Relaxed structures: Si3C2Ge

Biaxial strain was applied to Si3C2Ge in the (001) plane. Positive strain is tensile. Indices refer to the conventional cell of the ordered crystal (Cm). The atoms and the rest of the lattice relaxed, so that the only stress is the imposed one.

Si3C2Ge (Cm), relaxed in PBEsol (Quantum ESPRESSO):
{"group": "Cm", "cell": {"a": 17.384, "b": 3.233, "c": 5.91, "beta": 108.19}, "sites": [["C", "2a", 0.0002, 0.5, 0.5148], ["C", "2a", 0.1589, 0, 0.8064], ["C", "2a", 0.3402, 0, 0.6949], ["C", "2a", 0.4999, 0.5, 0.989], ["Ge", "2a", 0.168, 0.5, 0.3359], ["Ge", "2a", 0.3373, 0.5, 0.1762], ["Si", "2a", 0.1143, 0, 0.0574], ["Si", "2a", 0.1145, 0.5, 0.6419], ["Si", "2a", 0.2753, 0, 0.9047], ["Si", "2a", 0.3067, 0.5, 0.5231], ["Si", "2a", 0.4579, 0, 0.7997], ["Si", "2a", 0.4768, 0.5, 0.3062]]}

Si3C2Ge (started in Cm), relaxed in LDA (CP2K):
12
Lattice="-3.2144 0.0006 0 0.0003 1.8267 -5.5615 1.6073 -8.6152 0.0082" pbc="T T T"
C 0 1.804 -5.499
Si 0.001 -3.098 -5.039
C 0 -1.266 -4.489
Si 0 -6.427 -4.437
C 0 -4.586 -3.852
Si -1.607 -0.808 -3.568
Si -1.607 -4.322 -2.894
C -1.607 0.93 -2.862
Ge -1.608 -2.276 -1.861
Si -1.606 -7.648 -1.693
Ge -1.607 -5.487 -0.972
Si -0.001 -1.866 -0.329

Si3C2Ge (Cm), -1.5% biaxial strain in the (001) plane, relaxed in PBEsol (Quantum ESPRESSO):
{"group": "Cm", "cell": {"a": 17.123, "b": 3.184, "c": 5.962, "beta": 107.58}, "sites": [["C", "2a", 0.0003, 0, 0.0107], ["C", "2a", 0.0006, 0.5, 0.4836], ["C", "2a", 0.1598, 0.5, 0.3043], ["C", "2a", 0.3411, 0.5, 0.1955], ["Ge", "2a", 0.1625, 0, 0.8216], ["Ge", "2a", 0.3323, 0, 0.6646], ["Si", "2a", 0.0219, 0, 0.6919], ["Si", "2a", 0.0418, 0.5, 0.1997], ["Si", "2a", 0.1932, 0, 0.4764], ["Si", "2a", 0.2246, 0.5, 0.096], ["Si", "2a", 0.3857, 0.5, 0.9463], ["Si", "2a", 0.3859, 0, 0.3594]]}

Si3C2Ge (Cm), -1.5% biaxial strain in the (001) plane, relaxed in LDA (CP2K):
12
Lattice="-3.1665 -0.0001 -0.0001 0.0005 1.7908 -5.6178 1.5816 -8.4856 -0.0048" pbc="T T T"
C -1.584 -6.712 -5.561
Si -0.001 -3.062 -5.093
Si -0.001 -6.341 -4.498
C 0 -1.257 -4.532
C -0.001 -4.523 -3.903
Si -1.583 -0.798 -3.603
C -0.001 -7.56 -2.903
Si -1.584 -4.264 -2.933
Ge -1.584 -2.242 -1.882
Si -1.585 -7.547 -1.731
Ge -1.585 -5.403 -0.998
Si 0 -1.845 -0.321

Si3C2Ge (Cm), -0.75% biaxial strain in the (001) plane, relaxed in PBEsol (Quantum ESPRESSO):
{"group": "Cm", "cell": {"a": 17.253, "b": 3.209, "c": 5.933, "beta": 107.88}, "sites": [["C", "2a", 0.0002, 0.5, 0.4846], ["C", "2a", 0.0002, 0, 0.0108], ["C", "2a", 0.1598, 0.5, 0.3047], ["C", "2a", 0.3411, 0.5, 0.1945], ["Ge", "2a", 0.1627, 0, 0.8229], ["Ge", "2a", 0.3321, 0, 0.6644], ["Si", "2a", 0.0227, 0, 0.693], ["Si", "2a", 0.042, 0.5, 0.1999], ["Si", "2a", 0.1932, 0, 0.4766], ["Si", "2a", 0.2246, 0.5, 0.0956], ["Si", "2a", 0.3857, 0, 0.3587], ["Si", "2a", 0.3857, 0.5, 0.9442]]}

Si3C2Ge (Cm), -0.75% biaxial strain in the (001) plane, relaxed in LDA (CP2K):
12
Lattice="-3.1907 -0.0001 0.0001 0.0009 1.8084 -5.5884 1.5937 -8.5502 0.001" pbc="T T T"
C 0.001 1.789 -5.526
Si 0 -3.081 -5.066
Si -0.001 -6.384 -4.467
C 0 -1.262 -4.511
C 0 -4.555 -3.876
Si -1.595 -0.804 -3.585
Si -1.596 -4.294 -2.912
C -1.595 0.927 -2.879
Ge -1.596 -2.259 -1.871
Si -1.596 -7.597 -1.712
Ge -1.596 -5.446 -0.983
Si -0.001 -1.855 -0.327

Si3C2Ge (Cm), +0.75% biaxial strain in the (001) plane, relaxed in PBEsol (Quantum ESPRESSO):
12
Lattice="-3.2572 0.0002 0.0001 0.0008 1.8614 -5.5863 1.6277 -8.7571 0.0155" pbc="T T T"
C 0.001 1.839 -5.524
Si 0 -3.136 -5.046
Si 0 -6.529 -4.451
C 0 -1.279 -4.503
C 0 -4.665 -3.869
Si -1.628 -0.812 -3.585
Si -1.629 -4.397 -2.912
C -1.628 0.948 -2.871
Ge -1.63 -2.32 -1.874
Si -1.629 -7.776 -1.69
Ge -1.629 -5.581 -0.97
Si -0.001 -1.892 -0.325

Si3C2Ge (Cm), +0.75% biaxial strain in the (001) plane, relaxed in LDA (CP2K):
12
Lattice="-3.2389 -0.0001 0.0002 0.001 1.8459 -5.5331 1.6178 -8.6794 0.0169" pbc="T T T"
C 0.001 1.82 -5.471
Si 0 -3.114 -5.009
C 0 -1.268 -4.465
Si -0.001 -6.47 -4.405
C -0.001 -4.617 -3.826
Si -1.619 -0.811 -3.549
Si -1.62 -4.352 -2.874
C -1.619 0.934 -2.843
Ge -1.621 -2.295 -1.851
Si -1.62 -7.699 -1.671
Ge -1.62 -5.528 -0.958
Si -0.001 -1.878 -0.332

Si3C2Ge (Cm), +1.5% biaxial strain in the (001) plane, relaxed in PBEsol (Quantum ESPRESSO):
12
Lattice="-3.2814 0.0002 0.0002 0.0009 1.8825 -5.5584 1.6398 -8.8223 0.0271" pbc="T T T"
C 0.001 1.857 -5.496
Si 0 -3.151 -5.015
C 0 -1.279 -4.48
Si 0 -6.571 -4.416
C 0 -4.695 -3.841
Si -1.64 -0.814 -3.566
Si -1.641 -4.426 -2.89
C -1.64 0.953 -2.853
Ge -1.642 -2.336 -1.864
Si -1.641 -7.827 -1.666
Ge -1.641 -5.622 -0.954
Si -0.001 -1.903 -0.327

Si3C2Ge (Cm), +1.5% biaxial strain in the (001) plane, relaxed in LDA (CP2K):
12
Lattice="-3.263 -0.0001 0.0002 0.0011 1.8668 -5.5056 1.6298 -8.7441 0.0283" pbc="T T T"
C 0.001 1.838 -5.444
Si 0 -3.129 -4.98
Si -0.001 -6.512 -4.371
C 0 -1.268 -4.441
C -0.001 -4.647 -3.799
Si -1.631 -0.813 -3.529
Si -1.632 -4.38 -2.852
C -1.631 0.939 -2.825
Ge -1.633 -2.311 -1.84
Si -1.632 -7.75 -1.647
Ge -1.632 -5.569 -0.943
Si -0.001 -1.89 -0.334

Si3C2Ge (Cm), +1.5% biaxial strain in the (001) plane, other dimensions held, relaxed in PBEsol (Quantum ESPRESSO):
12
Lattice="-3.2814 0.0002 -0.0004 -0.0002 1.8684 -5.6153 1.6398 -8.8223 0.0053" pbc="T T T"
C 0 1.844 -5.552
Si -0.001 -3.168 -5.082
Si -0.001 -6.582 -4.484
C 0 -1.292 -4.534
C -0.001 -4.702 -3.892
Si -1.641 -0.825 -3.608
Si -1.642 -4.43 -2.93
C -1.641 0.944 -2.886
Ge -1.642 -2.337 -1.886
Si -1.641 -7.832 -1.71
Ge -1.641 -5.624 -0.979
Si -0.001 -1.904 -0.333

Si3C2Ge (Cm), +1.5% biaxial strain in the (001) plane, other dimensions held, relaxed in LDA (CP2K):
12
Lattice="-3.263 -0.0001 0 0.0007 1.8528 -5.5607 1.6298 -8.744 0.0065" pbc="T T T"
C 0.001 1.824 -5.498
Si 0 -3.145 -5.044
C 0 -1.281 -4.494
Si -0.001 -6.522 -4.437
C -0.001 -4.654 -3.849
Si -1.631 -0.824 -3.57
Si -1.632 -4.386 -2.89
C -1.631 0.93 -2.857
Ge -1.633 -2.313 -1.862
Si -1.632 -7.755 -1.69
Ge -1.632 -5.571 -0.967
Si -0.001 -1.891 -0.34
